Crystal record: IrPt2Al4 (Cm)

This crystal was derived from Ni3Al4 (C2/m; itself made from Ni3Sn4 by substitution) by replacing Ni by Ir, then replacing 66.7% of the Ir by Pt in an ordered pattern.

Method
The DFT code relaxed the cell in PBE, with the DFT code's soft PAW datasets, plane waves to 420 eV, Gaussian smearing of 0.1 eV.

Computing times, on virtual CPUs of a shared Intel Xeon (Granite Rapids) server
Method | k-points | One run
PBE | 10×10×8 | 3.7 min on 2 CPUs
One run is the wall time to compute the 7-atom cell from scratch, at fixed geometry with those k-points, plus any analysis of its bands, orbitals and charges, which differs between methods.

The density of states is a broadened average over interpolated bands, and can be 20% or more from the value at the Fermi level itself.

Properties
Property | PBE
Formation energy (eV/atom) | −0.656
Volume per atom (Å³) | 17.65
Density of states within 0.4 eV of E_F (states/eV per atom) | 0.42

It has no band gap in PBE. The machine-learned potential MACE-MPA-0 has no result, as it relaxes the crystal to another structure.

Structure
The crystal is monoclinic (Cm). Its primitive cell in POSCAR format:
IrPt2Al4
1.0
5.8043 -1.9986 -0.2537
5.8043 1.9986 -0.2537
-1.4851 0 5.3893
Al Pt Ir
4 2 1
Direct
0.5795 0.5795 0.2961
0.4174 0.4174 0.7216
0.8203 0.8203 0.1602
0.1766 0.1766 0.8222
0.0022 0.0022 0.0021
0.2375 0.2375 0.3161
0.7665 0.7665 0.6818